Relaxed structures: Pb2O3

Films of Pb2O3 with (010) faces were cut to different thicknesses. Each has the bulk's composition, and bare surfaces. The in-plane lattice was held at the bulk's, and all atoms relaxed.

Pb2O3 (P21/c), relaxed in PBE (VASP):
{"group": "P2_1/c", "cell": {"a": 7.697, "b": 5.764, "c": 7.963, "beta": 112.7}, "sites": [["O", "4e", 0.0678, 0.5658, 0.8598], ["O", "4e", 0.1904, 0.0921, 0.0507], ["O", "4e", 0.3691, 0.6294, 0.2632], ["Pb", "4e", 0.0884, 0.7457, 0.6156], ["Pb", "4e", 0.3856, 0.2442, 0.3497]]}

The (010) surface of Pb2O3 (P21/c), 5.8 Å film, relaxed in PBE (VASP):
20
Lattice="7.9623 -0.0014 0 -2.9691 7.1009 0 0 0 18.0051" pbc="T T F"
O 1.911 5.731 6.501
O 7.095 1.416 6.797
Pb 1.153 2.33 7.322
Pb 5.397 3.185 7.451
Pb 0.264 6.096 7.709
Pb 3.494 6.772 7.689
O -1.591 7.057 7.978
O 4.507 0.94 8.114
O -0.429 4.069 8.113
O 3.985 4.883 8.424
O 1.008 2.216 9.581
O 5.422 3.03 9.892
O 0.486 6.159 9.891
O 6.585 0.042 10.027
Pb 1.5 0.327 10.316
Pb 4.729 1.004 10.296
Pb -0.403 3.915 10.555
Pb 3.84 4.769 10.683
O -2.102 5.684 11.208
O 3.082 1.368 11.504

The (010) surface of Pb2O3 (P21/c), 8.6 Å film, relaxed in PBE (VASP):
30
Lattice="7.9623 -0.0014 0 -2.9691 7.1009 0 0 0 20.8873" pbc="T T F"
O 2.154 6.871 6.613
O 7.35 1.409 6.726
Pb 5.162 2.132 6.72
Pb 1.262 2.678 7.199
O -0.134 4.419 7.295
Pb 4.215 6.585 7.614
O 4.059 4.552 7.932
Pb 0.519 6.293 7.915
O -1.535 7.037 8.251
O 4.069 1.418 8.632
O 6.898 0.554 9.509
O 1.278 2.686 9.532
O 1.552 5.79 9.763
Pb 3.241 4.01 10.078
Pb 0.995 0.72 10.352
Pb 4.976 0.719 10.535
Pb -0.74 4.011 10.809
O 5.533 5.79 11.125
O 2.917 0.555 11.379
O 5.259 2.686 11.355
O 0.088 1.419 12.255
O 2.446 7.036 12.636
O 0.078 4.553 12.956
Pb 4.5 6.292 12.972
Pb 0.234 6.586 13.273
O 3.847 4.419 13.592
Pb 5.243 2.678 13.688
O 3.369 1.41 14.161
Pb 1.181 2.133 14.167
O -1.827 6.872 14.274

The (010) surface of Pb2O3 (P21/c), 11.5 Å film, relaxed in PBE (VASP):
40
Lattice="7.9623 -0.0014 0 -2.9691 7.1009 0 0 0 23.7694" pbc="T T F"
O 2.014 6.918 6.486
Pb 4.996 2.187 6.649
O 7.165 1.518 6.849
O -0.261 4.449 7.281
Pb 1.158 2.672 7.418
Pb 4.044 6.625 7.542
Pb 0.32 6.378 7.776
O 3.919 4.622 8.003
O -1.763 7.037 8.299
O 3.838 1.378 8.483
O 6.585 0.151 9.598
O 0.873 2.596 9.709
O 1.073 5.838 9.726
Pb 3.316 4.578 10.315
Pb -0.773 4.219 10.357
Pb 0.67 0.617 10.47
Pb 4.625 0.767 10.493
O 5.071 2.726 11.164
O 5.252 5.749 11.369
O 2.647 0.616 11.541
O 2.346 6.484 12.228
O -0.258 1.35 12.401
O -0.077 4.374 12.605
Pb 0.368 6.333 13.277
Pb 4.323 6.482 13.299
Pb 5.766 2.88 13.412
Pb 1.677 2.521 13.455
O 3.92 1.262 14.043
O 4.12 4.503 14.061
O -1.592 6.948 14.172
O 1.156 5.721 15.287
O 6.756 0.062 15.471
O 1.074 2.478 15.766
Pb 4.673 0.721 15.994
Pb 0.949 0.474 16.227
Pb 3.835 4.427 16.351
O 5.254 2.65 16.489
O -2.172 5.581 16.92
Pb -0.003 4.913 17.12
O 2.98 0.181 17.283
